Relaxed structures: Ba3SrTa2O9

In Ba3SrTa2O9, one O atom in 18 (5-fold site) was replaced by S, Cl or Se. All runs used one cell of 30 atoms, in which the atoms and the lattice relaxed.

Ba3SrTa2O9 (P63/m), relaxed in r2SCAN+D3(BJ):
{"group": "P6_3/m", "cell": {"a": 6.069, "c": 15.36}, "sites": [["Ba", "2a", 0, 0, 0.25], ["Ba", "4f", "1/3", "2/3", 0.1181], ["O", "6h", 0.0445, 0.5693, 0.75], ["O", "12i", 0.1141, 0.355, 0.5979], ["Sr", "2b", 0, 0, 0], ["Ta", "4f", "1/3", "2/3", 0.6541]]}

Ba3SrTa2O9 (P63/m), relaxed in r2SCAN0:
{"group": "P6_3/m", "cell": {"a": 6.058, "c": 15.409}, "sites": [["Ba", "2a", 0, 0, 0.25], ["Ba", "4f", "1/3", "2/3", 0.1193], ["O", "6h", 0.0463, 0.5689, 0.75], ["O", "12i", 0.1159, 0.3555, 0.5988], ["Sr", "2b", 0, 0, 0], ["Ta", "4f", "1/3", "2/3", 0.6545]]}

S substituting for O (5-fold site) in Ba3SrTa2O9 (P63/m), 1 in 18, relaxed in HSE06:
30
Lattice="6.1601 0.005 0.154 -3.0756 5.3881 -0.0834 0.3807 -0.0182 15.198" pbc="T T T"
Sr 2.978 5.384 0.067
O 4.036 1.291 0.936
Ba -0.153 3.396 1.387
O 1.233 1.142 1.715
O 2.574 3.621 1.67
Ta 2.901 1.896 2.33
O 4.415 2.381 3.535
S 0.078 5.132 3.791
Ba 3.162 5.297 3.862
O 1.937 2.411 4.201
Ta 3.444 1.912 5.401
O 5.101 1.131 6.018
O 3.787 3.627 6.088
Ba 0.344 3.393 6.211
O 2.291 1.306 6.788
Sr 0.282 0.025 7.596
O 1.474 4.218 8.744
O -0.3 1.972 9.022
Ba 3.219 1.729 9.326
O -1.301 4.673 9.308
Ta 0.146 3.572 9.93
O 1.514 2.661 11.14
O 0.503 5.096 11.448
Ba 6.387 0.059 11.556
O -1.083 2.972 11.603
Ta 0.438 3.553 12.86
O 2.149 4.138 13.518
O 0.567 1.81 13.63
Ba 3.394 1.75 13.569
O -0.675 4.418 14.105

S substituting for O (5-fold site) in Ba3SrTa2O9 (P63/m), 1 in 18, relaxed in PBEsol:
30
Lattice="6.1181 0.0091 0.1457 -3.0511 5.331 -0.0769 0.3593 -0.011 15.1304" pbc="T T T"
Sr 2.952 5.328 0.067
O 4.005 1.294 0.899
Ba -0.159 3.363 1.385
O 1.202 1.112 1.715
O 2.507 3.607 1.673
Ta 2.877 1.874 2.315
O 4.4 2.381 3.505
S 0.072 5.085 3.78
Ba 3.135 5.222 3.843
O 1.907 2.423 4.191
Ta 3.416 1.892 5.376
O 5.082 1.109 5.976
O 3.798 3.613 6.045
Ba 0.343 3.358 6.187
O 2.269 1.304 6.777
Sr 0.278 0.021 7.56
O 1.482 4.157 8.69
O -0.325 1.93 8.986
Ba 3.183 1.712 9.294
O -1.293 4.659 9.269
Ta 0.144 3.532 9.883
O 1.499 2.621 11.099
O 0.502 5.071 11.396
Ba 6.329 0.067 11.497
O -1.108 2.946 11.549
Ta 0.411 3.53 12.809
Ba 3.347 1.734 13.491
O 2.138 4.099 13.455
O 0.547 1.779 13.563
O -0.688 4.4 14.07

S substituting for O (5-fold site) in Ba3SrTa2O9 (P63/m), 1 in 18, relaxed in r2SCAN:
30
Lattice="6.1586 0.0042 0.1439 -3.0755 5.3814 -0.0795 0.355 -0.0214 15.2274" pbc="T T T"
Sr 2.973 5.378 0.062
O 4.043 1.276 0.938
Ba -0.156 3.404 1.371
O 1.238 1.136 1.704
O 2.581 3.619 1.672
Ta 2.906 1.888 2.331
O 4.418 2.378 3.541
S 0.079 5.112 3.797
Ba 3.161 5.31 3.864
O 1.917 2.399 4.198
Ta 3.426 1.903 5.405
O 5.083 1.126 6.033
O 3.764 3.625 6.087
Ba 0.337 3.4 6.239
O 2.271 1.295 6.794
Sr 0.274 0.023 7.607
O 1.486 4.217 8.775
O -0.291 1.956 9.041
Ba 3.212 1.731 9.344
O -1.303 4.659 9.307
Ta 0.144 3.564 9.947
O 1.5 2.659 11.18
O 0.474 5.097 11.466
Ba 6.368 0.044 11.563
O -1.111 2.955 11.604
Ta 0.398 3.549 12.884
Ba 3.372 1.74 13.593
O 2.106 4.133 13.559
O 0.506 1.806 13.653
O -0.728 4.417 14.125

S substituting for O (5-fold site) in Ba3SrTa2O9 (P63/m), 1 in 18, relaxed in r2SCAN+D3(BJ):
30
Lattice="6.1333 0.003 0.1421 -3.0639 5.3564 -0.0788 0.3501 -0.0217 15.1878" pbc="T T T"
Sr 2.957 5.35 0.062
O 4.023 1.263 0.926
Ba -0.158 3.391 1.359
O 1.23 1.125 1.693
O 2.569 3.606 1.667
Ta 2.894 1.878 2.325
O 4.408 2.366 3.533
S 0.076 5.084 3.787
Ba 3.147 5.29 3.853
O 1.9 2.384 4.186
Ta 3.412 1.892 5.391
O 5.065 1.115 6.019
O 3.751 3.611 6.069
Ba 0.337 3.389 6.232
O 2.267 1.282 6.783
Sr 0.276 0.022 7.585
O 1.482 4.205 8.753
O -0.284 1.941 9.017
Ba 3.204 1.723 9.318
O -1.31 4.633 9.284
Ta 0.141 3.549 9.921
O 1.501 2.648 11.152
O 0.457 5.083 11.438
Ba 6.338 0.045 11.531
O -1.119 2.936 11.57
Ta 0.388 3.531 12.848
O 2.089 4.114 13.524
Ba 3.355 1.732 13.56
O 0.5 1.79 13.619
O -0.738 4.399 14.085

S substituting for O (5-fold site) in Ba3SrTa2O9 (P63/m), 1 in 18, relaxed in r2SCAN0:
30
Lattice="6.1317 0.0037 0.1471 -3.0625 5.3639 -0.083 0.363 -0.0266 15.1635" pbc="T T T"
Sr 2.959 5.358 0.063
O 4.024 1.266 0.942
Ba -0.159 3.389 1.356
O 1.238 1.134 1.691
O 2.584 3.601 1.663
Ta 2.89 1.882 2.325
O 4.397 2.361 3.536
S 0.08 5.09 3.78
Ba 3.149 5.298 3.848
O 1.915 2.379 4.177
Ta 3.42 1.897 5.382
O 5.06 1.125 6.014
O 3.742 3.607 6.063
Ba 0.343 3.386 6.22
O 2.27 1.289 6.761
Sr 0.28 0.025 7.574
O 1.486 4.21 8.75
O -0.273 1.96 8.997
Ba 3.208 1.726 9.301
O -1.291 4.639 9.262
Ta 0.146 3.557 9.906
O 1.494 2.652 11.137
O 0.475 5.07 11.419
Ba 6.35 0.037 11.519
O -1.098 2.945 11.547
Ta 0.405 3.527 12.826
Ba 3.37 1.728 13.544
O 2.096 4.11 13.504
O 0.5 1.795 13.596
O -0.72 4.395 14.05

Cl substituting for O (5-fold site) in Ba3SrTa2O9 (P63/m), 1 in 18, spin-polarized, relaxed in HSE06:
30
Lattice="6.1628 -0.0009 0 -3.0822 5.3721 0 0 0 15.357" pbc="T T T"
Ba 0.038 3.657 0.906
O 1.511 1.417 1.314
O 4.287 0.748 1.355
O 3.429 3.594 1.556
Ta 3.095 1.915 2.251
Ba -0.018 0.233 3.839
O 4.343 1.997 3.839
O 1.884 2.165 3.839
Cl -0.143 4.652 3.839
Ta 3.095 1.915 5.428
O 3.429 3.594 6.123
O 4.287 0.748 6.323
O 1.511 1.417 6.365
Ba 0.038 3.657 6.773
Sr 0.008 0.074 7.764
O 1.603 4.04 9.127
O -1.172 4.774 9.129
O -0.431 1.99 9.176
Ba 3.073 1.811 9.543
Ta 0.002 3.608 10.16
Ba 0.003 0.026 11.518
O 1.211 2.492 11.518
O -1.574 3.154 11.518
O 0.374 5.217 11.518
Ta 0.002 3.608 12.876
Ba 3.073 1.811 13.493
O -0.431 1.99 13.859
O 1.603 4.04 13.909
O -1.172 4.774 13.906
Sr 0.008 0.074 15.272

Cl substituting for O (5-fold site) in Ba3SrTa2O9 (P63/m), 1 in 18, spin-polarized, relaxed in PBEsol:
30
Lattice="6.119 -0.0051 0 -3.0639 5.3283 0 0 0 15.2728" pbc="T T T"
Ba 0.031 3.622 0.91
O 1.486 1.409 1.302
O 4.269 0.701 1.366
O 3.434 3.572 1.536
Ta 3.077 1.895 2.242
Ba -0.033 0.21 3.818
O 4.341 2.007 3.818
O 1.855 2.184 3.818
Cl -0.161 4.654 3.818
Ta 3.077 1.895 5.395
O 3.434 3.572 6.1
O 4.269 0.701 6.271
O 1.486 1.409 6.334
Ba 0.031 3.622 6.726
Sr 0.006 0.069 7.716
O -0.443 1.957 9.12
O 1.601 4.002 9.069
O -1.174 4.746 9.071
Ba 3.046 1.794 9.494
Ta -0.003 3.576 10.094
Ba -0.001 0.026 11.455
O 1.21 2.464 11.455
O -1.579 3.117 11.455
O 0.363 5.185 11.455
Ta -0.003 3.576 12.816
Ba 3.046 1.794 13.415
O -0.443 1.957 13.789
O 1.601 4.002 13.84
O -1.174 4.746 13.838
Sr 0.006 0.069 15.194

Cl substituting for O (5-fold site) in Ba3SrTa2O9 (P63/m), 1 in 18, spin-polarized, relaxed in r2SCAN:
30
Lattice="6.1654 -0.0059 0 -3.0877 5.3734 0 0 0 15.3513" pbc="T T T"
Ba 0.032 3.646 0.914
O 1.519 1.402 1.308
O 4.306 0.757 1.36
O 3.42 3.604 1.556
Ta 3.097 1.919 2.252
Ba -0.029 0.215 3.838
O 4.354 2.019 3.838
O 1.877 2.186 3.838
Cl -0.145 4.674 3.838
Ta 3.097 1.919 5.424
O 3.42 3.604 6.119
O 4.306 0.757 6.316
O 1.519 1.402 6.368
Ba 0.032 3.646 6.762
Sr 0.007 0.07 7.76
O 1.594 4.053 9.121
O -1.195 4.755 9.127
O -0.416 1.978 9.174
Ba 3.072 1.804 9.526
Ta -0.002 3.603 10.154
Ba 0.002 0.021 11.513
O 1.227 2.501 11.513
O -1.58 3.125 11.513
O 0.348 5.225 11.513
Ta -0.002 3.603 12.873
Ba 3.072 1.804 13.501
O -0.416 1.978 13.853
O 1.594 4.053 13.906
O -1.195 4.755 13.9
Sr 0.007 0.07 15.267

Cl substituting for O (5-fold site) in Ba3SrTa2O9 (P63/m), 1 in 18, spin-polarized, relaxed in r2SCAN+D3(BJ):
30
Lattice="6.1444 -0.0086 0 -3.0797 5.3523 0 0 0 15.297" pbc="T T T"
Ba 0.027 3.628 0.916
O 1.512 1.392 1.303
O 4.296 0.751 1.358
O 3.412 3.594 1.548
Ta 3.087 1.913 2.245
Ba -0.035 0.207 3.824
O 4.348 2.024 3.824
O 1.865 2.2 3.824
Cl -0.153 4.674 3.824
Ta 3.087 1.913 5.404
O 3.412 3.594 6.1
O 4.296 0.751 6.291
O 1.512 1.392 6.345
Ba 0.027 3.628 6.732
Sr 0.006 0.067 7.733
O -0.417 1.96 9.144
O 1.589 4.033 9.085
O -1.195 4.732 9.089
Ba 3.06 1.794 9.483
Ta -0.004 3.585 10.118
Ba 0.001 0.021 11.473
O 1.23 2.485 11.473
O -1.582 3.104 11.473
O 0.342 5.206 11.473
Ta -0.004 3.585 12.827
Ba 3.06 1.794 13.463
O -0.417 1.96 13.802
O 1.589 4.033 13.86
O -1.195 4.732 13.857
Sr 0.006 0.067 15.213

Se substituting for O (5-fold site) in Ba3SrTa2O9 (P63/m), 1 in 18, relaxed in HSE06:
30
Lattice="6.2152 0.0046 0 -3.1036 5.3989 0 0 0 15.2567" pbc="T T T"
Sr 0.032 0.051 0
O 1.574 1.509 1.206
Ba 0.016 3.589 1.193
O 4.346 0.771 1.311
O 3.527 3.551 1.464
Ta 3.121 1.903 2.265
O 4.459 2.041 3.814
O 2.017 2.658 3.814
Se -0.459 5.015 3.814
Ba 2.733 5.31 3.814
Ta 3.121 1.903 5.363
O 3.527 3.551 6.164
O 4.346 0.771 6.317
O 1.574 1.509 6.423
Ba 0.016 3.589 6.435
Sr 0.032 0.051 7.628
O -0.43 1.978 9.118
O 1.639 4.032 9.069
O -1.144 4.784 9.051
Ba 3.109 1.799 9.275
Ta 0.023 3.608 9.992
Ba 0.007 0.011 11.443
O 1.126 2.532 11.443
O -1.461 3.228 11.443
O 0.41 5.102 11.443
Ta 0.023 3.608 12.893
Ba 3.109 1.799 13.61
O -0.43 1.978 13.767
O 1.639 4.032 13.816
O -1.144 4.784 13.834

Se substituting for O (5-fold site) in Ba3SrTa2O9 (P63/m), 1 in 18, relaxed in PBEsol:
30
Lattice="6.1721 -0.0012 0 -3.0871 5.3561 0 0 0 15.1612" pbc="T T T"
Sr 0.03 0.048 -0.001
O 1.56 1.508 1.167
Ba 0.014 3.571 1.184
O 4.322 0.737 1.311
O 3.523 3.548 1.473
Ta 3.099 1.888 2.252
O 4.451 2.05 3.79
O 1.971 2.638 3.79
Se -0.458 4.977 3.79
Ba 2.713 5.266 3.79
Ta 3.099 1.888 5.328
O 3.523 3.548 6.108
O 4.322 0.737 6.27
O 1.56 1.508 6.414
Ba 0.014 3.571 6.396
Sr 0.03 0.048 7.582
O 1.638 3.992 9.007
O -1.151 4.748 8.983
O -0.443 1.928 9.074
Ba 3.079 1.777 9.244
Ta 0.016 3.569 9.927
Ba -0.001 0.009 11.371
O 1.139 2.495 11.371
O -1.48 3.184 11.371
O 0.392 5.078 11.371
Ta 0.016 3.569 12.815
Ba 3.079 1.777 13.498
O -0.443 1.928 13.668
O 1.638 3.992 13.735
O -1.151 4.748 13.758

Se substituting for O (5-fold site) in Ba3SrTa2O9 (P63/m), 1 in 18, relaxed in r2SCAN:
30
Lattice="6.2093 -0.0099 0 -3.1132 5.4055 0 0 0 15.259" pbc="T T T"
O 1.572 1.492 1.195
Ba -0.003 3.574 1.19
O 4.356 0.823 1.288
O 3.484 3.585 1.501
Ta 3.108 1.911 2.268
O 4.454 2.075 3.815
O 1.969 2.626 3.815
Se -0.417 5.014 3.815
Ba 2.767 5.342 3.815
Ta 3.108 1.911 5.361
O 3.484 3.585 6.129
O 4.356 0.823 6.342
O 1.572 1.492 6.435
Ba -0.003 3.574 6.439
Sr 0.027 0.044 7.636
O -1.171 4.748 9.043
O -0.414 1.947 9.137
O 1.626 4.034 9.065
Ba 3.102 1.779 9.276
Ta 0.015 3.592 9.994
O 1.151 2.54 11.444
O -1.472 3.187 11.444
O 0.37 5.105 11.444
Ba -3.106 5.402 11.444
Ta 0.015 3.592 12.894
Ba 3.102 1.779 13.612
O -0.414 1.947 13.752
O 1.626 4.034 13.824
O -1.171 4.748 13.845
Sr 0.027 0.044 15.252

Se substituting for O (5-fold site) in Ba3SrTa2O9 (P63/m), 1 in 18, relaxed in r2SCAN+D3(BJ):
30
Lattice="6.181 -0.0183 0 -3.1064 5.3877 0 0 0 15.2114" pbc="T T T"
O 1.561 1.485 1.182
Ba -0.012 3.556 1.185
O 4.341 0.836 1.273
O 3.456 3.589 1.515
Ta 3.089 1.906 2.263
O 4.438 2.085 3.803
O 1.934 2.6 3.803
Se -0.398 4.993 3.803
Ba 2.769 5.34 3.803
Ta 3.089 1.906 5.343
O 3.456 3.589 6.091
O 4.341 0.836 6.333
O 1.561 1.485 6.423
Ba -0.012 3.556 6.421
Sr 0.024 0.041 7.614
O 1.616 4.012 9.033
O -1.178 4.716 9.007
O -0.413 1.921 9.117
Ba 3.084 1.761 9.246
Ta 0.009 3.57 9.963
O 1.155 2.528 11.409
O -1.477 3.158 11.409
O 0.352 5.086 11.409
Ba 3.081 5.357 11.409
Ta 0.009 3.57 12.854
Ba 3.084 1.761 13.571
O -0.413 1.921 13.7
O 1.616 4.012 13.785
O -1.178 4.716 13.81
Sr 0.024 0.041 15.203

Se substituting for O (5-fold site) in Ba3SrTa2O9 (P63/m), 1 in 18, relaxed in r2SCAN0:
30
Lattice="6.1848 -0.0122 0 -3.1029 5.3864 0 0 0 15.2014" pbc="T T T"
O 1.572 1.485 1.187
Ba -0.009 3.552 1.181
O 4.345 0.842 1.279
O 3.459 3.574 1.503
Ta 3.095 1.906 2.26
O 4.428 2.065 3.8
O 1.962 2.608 3.8
Se -0.41 4.994 3.8
Ba 2.758 5.326 3.8
Ta 3.095 1.906 5.341
O 3.459 3.574 6.098
O 4.345 0.842 6.322
O 1.572 1.485 6.414
Ba -0.009 3.552 6.42
Sr 0.026 0.043 7.608
O 1.612 4.019 9.03
O -1.169 4.72 9.009
O -0.407 1.94 9.103
Ba 3.089 1.768 9.228
Ta 0.013 3.577 9.957
O 1.141 2.537 11.401
O -1.459 3.172 11.401
O 0.362 5.076 11.401
Ba -3.096 5.381 11.401
Ta 0.013 3.577 12.845
Ba 3.089 1.768 13.574
O -0.407 1.94 13.699
O 1.612 4.019 13.772
O -1.169 4.72 13.793
Sr 0.026 0.043 15.195
